Computed properties of IrCo3Pt2 (P-3m1)

IrCo3Pt2 was modelled from IrCo3Ni2 (P-3m1; itself made from Co by substitution) by replacing Ni by Pt.

Method
PBEsol: plane-wave DFT, gave the structure
PET-OMat-S: machine-learned potential, relaxed for itself
r2SCAN: meta-GGA DFT, at the PBEsol geometry

Computing times, on virtual CPUs of a shared Intel Xeon (Granite Rapids) server
Method | k-points | One run
PBEsol | 18×18×4 | 81 s on 4 CPUs
r2SCAN | 18×18×4 | 2.1 min on 6 CPUs
PET-OMat-S | n/a | under 1 s on 1 CPU
One run is the wall time to compute the 6-atom cell from scratch, at fixed geometry with those k-points, plus any analysis of its bands, orbitals and charges, which differs between methods.

The density of states is a broadened average over interpolated bands, and can be 20% or more from the value at the Fermi level itself. Bulk IrCo3Pt2 was computed with parallel spins. At its relaxed geometry under PBEsol, the lower of two antiparallel starts ends within 15 meV per magnetic atom, so the true order is left open.

Structure
data_IrCo3Pt2
_symmetry_space_group_name_H-M 'P-3m1'
_symmetry_Int_Tables_number 164
_cell_length_a 2.659
_cell_length_b 2.659
_cell_length_c 12.64
_cell_angle_alpha 90
_cell_angle_beta 90
_cell_angle_gamma 120
loop_
_atom_site_label
_atom_site_fract_x
_atom_site_fract_y
_atom_site_fract_z
Co1 0 0 0
Co2 0.3333 0.6667 0.1496
Pt1 0.6667 0.3333 0.3172
Ir1 0 0 0.5

Properties
Property | PBEsol | PET-OMat-S | r2SCAN
Formation energy (eV/atom) | 0.106 | 0.080 | n/a
Spin moment per atom (μB) | 0.90 | n/a | 1.08
Volume per atom (Å³) | 12.90 | 13.39 | n/a
Bulk modulus (GPa) | n/a | 237 | n/a
Density of states at E_F (states/eV per atom) | 1.25 | n/a | 0.99

It has no band gap in PBEsol, and the states at the Fermi level are mainly Co d, Pt d and Ir d.

Stability
At 0 K, PET-OMat-S finds no imaginary vibration at the zone centre. In PBEsol it is unstable against its elements.